Crystal record: Cr4Al13Ge4 (F-43m)

The starting structure is that of Cr4Al13Si4 (F-43m), with Si replaced by Ge.

Method
VASP relaxed the atoms and the lattice in PBE, with PBE PAW potentials (Al, Cr_pv, Ge_d), a 520 eV cutoff, Gaussian smearing of 0.1 eV and 4×4×4 k-points along the computed cell's own vectors. The spins are collinear and spin–orbit coupling is left out, so no moment has an orbital part. An atom's moment is the part within a sphere round it, so the atoms' moments needn't add up to the cell's. In a test, a search of spin orders like the one below ended with antiparallel spins for three in four known antiferromagnets, and with parallel ones for seven in eight ferromagnets.

Computing times, on virtual CPUs of a shared Intel Xeon server
Method | k-points | Work | Runs | Total CPU time
PBE (VASP) | 4×4×4 | 1 cell of 21 atoms, relaxed | 4 | 60 min
A total includes any relaxation, mostly from another method's geometry, and further runs for band edges, spin states, other properties or references, whose cells and meshes can differ.

The PBE formation energy is against the pure elements, each relaxed by the same method, and has no fitted corrections. In a test on known compounds, such values lay typically 0.05 eV per atom from measured enthalpies, and over 0.18 in one case of ten. It doesn't show whether the crystal is stable against other compounds.

Structure
The crystal is cubic (F-43m). Its 21-atom cell in POSCAR format:
Cr4Al13Ge4
1.0
0 5.5263 5.5263
5.5263 0 5.5263
5.5263 5.5263 0
Al Cr Ge
13 4 4
Direct
0 0 0
0.3137 0.6863 0.3137
0.6863 0.3137 0.3137
0.3137 0.6863 0.6863
0.6863 0.3137 0.6863
0.3137 0.3137 0.6863
0.6863 0.6863 0.3137
0.5613 0.9387 0.5613
0.9387 0.5613 0.5613
0.5613 0.9387 0.9387
0.9387 0.5613 0.9387
0.5613 0.5613 0.9387
0.9387 0.9387 0.5613
0.3437 0.3437 0.3437
0.969 0.3437 0.3437
0.3437 0.969 0.3437
0.3437 0.3437 0.969
0.1255 0.1255 0.1255
0.6236 0.1255 0.1255
0.1255 0.6236 0.1255
0.1255 0.1255 0.6236

Spin moments in μB, in the same order of atoms:
PBE: 0.00 0.00 0.00 0.00 0.00 0.00 0.00 0.01 0.01 0.01 0.01 0.01 0.01 0.45 0.45 0.45 0.45 −0.01 −0.01 −0.01 −0.01

Results
Net spin moment of the 21-atom cell: PBE gives 1.98 μB
Formation energy: PBE gives −0.105 eV/atom
Volume: PBE gives 16.07 Å³ per atom

In PBE the state given has parallel spins, and no gap or one of under 0.1 eV. Its spins started with sizes of 3 μB on Cr. The crystal was first relaxed from a start with parallel spins, and two other patterns of signs were then tried at that geometry. The first state is the one given. The nearest other had no atom with a moment of 0.1 μB or more, with a net moment of 0.00 μB for this cell, and lay 14 meV per atom of Cr above it. An order that wasn't tried may lie lower. The relaxation kept the symmetry of the atoms and their starting spins. Any distortions of under 0.02 Å were then averaged out.